Relaxed structures: SiGe2N4

One point defect at a time was put into SiGe2N4: Si vacancy; N interstitial. The perfect cell has 28 atoms. Its lattice was held, and the atoms relaxed.

SiGe2N4 (I-42d), relaxed in r2SCAN (VASP):
{"group": "I-42d", "cell": {"a": 6.728, "c": 6.61}, "sites": [["Ge", "8d", 0.1338, 0.25, 0.625], ["N", "16e", 0.0246, 0.7109, 0.4], ["Si", "4a", 0, 0, 0]]}

A neutral Si vacancy in SiGe2N4 (I-42d), 28-atom cell, spin-polarized, relaxed in r2SCAN (VASP):
{"group": "P-4", "cell": {"a": 6.728, "c": 6.61}, "sites": [["Ge", "4h", 0.1308, 0.7475, 0.8711], ["Ge", "4h", 0.2493, 0.3657, 0.6234], ["N", "4h", 0.0298, 0.2058, 0.6491], ["N", "4h", 0.0319, 0.2915, 0.0932], ["N", "4h", 0.2177, 0.5166, 0.3895], ["N", "4h", 0.2708, 0.5166, 0.8516], ["Si", "1b", 0, 0, 0.5], ["Si", "2g", 0, 0.5, 0.2443]]}

A neutral N interstitial in SiGe2N4 (I-42d), 28-atom cell, spin-polarized, relaxed in r2SCAN (VASP):
29
Lattice="0 0 6.6104 0 -6.7276 0 6.7276 0 0" pbc="T T T"
N 3.223 -6.486 0.098
N 3.495 -3.588 0.092
Ge 5.086 -2.643 0.223
Si 6.659 -5.075 0.87
N 1.341 -1.819 1.419
Ge 2.305 -3.397 1.468
N 5.238 -1.5 1.636
Ge 4.225 -6.67 1.654
N 5.236 -5.148 1.845
N 1.372 -4.926 1.756
Si 6.715 -1.637 2.507
N 3.259 -3.212 2.942
N 3.097 -0.225 3.084
Ge 1.644 -5.865 3.287
Ge 4.917 -3.98 3.352
N 6.604 -3.128 3.397
N 0.146 -0.199 3.458
Si 3.072 -1.76 3.835
N 4.55 -2.179 4.529
N 4.735 -5.182 4.747
N 1.893 -4.867 4.809
Ge 5.886 -6.572 4.967
Ge 0.826 -3.359 4.963
N 1.843 -1.821 5.06
N 5.208 -1.479 5.419
Si 3.345 -5.029 5.748
N 0.159 -6.425 6.47
N 6.538 -3.681 6.478
Ge 1.662 -0.745 6.564

A neutral N interstitial in SiGe2N4 (I-42d), 28-atom cell, spin-polarized, relaxed in PBEsol (VASP):
29
Lattice="0 0 6.6125 0 -6.731 0 6.731 0 0" pbc="T T T"
N 3.239 -6.5 0.094
N 3.49 -3.575 0.083
Ge 5.085 -2.643 0.229
Si 6.657 -5.079 0.873
N 1.352 -1.811 1.424
Ge 2.299 -3.4 1.463
N 5.231 -1.505 1.646
Ge 4.229 -6.669 1.66
N 1.384 -4.944 1.743
N 5.228 -5.137 1.848
Si 6.723 -1.637 2.512
N 3.241 -3.235 2.951
N 3.106 -0.211 3.095
Ge 1.645 -5.862 3.291
Ge 4.919 -3.967 3.362
N 6.629 -3.146 3.387
N 0.141 -0.19 3.457
Si 3.068 -1.762 3.826
N 4.567 -2.186 4.498
N 4.747 -5.177 4.754
N 1.883 -4.878 4.824
Ge 5.883 -6.578 4.97
Ge 0.83 -3.358 4.968
N 1.84 -1.814 5.061
N 5.208 -1.496 5.404
Si 3.35 -5.03 5.753
N 0.146 -6.442 6.48
N 6.547 -3.674 6.486
Ge 1.664 -0.739 6.567
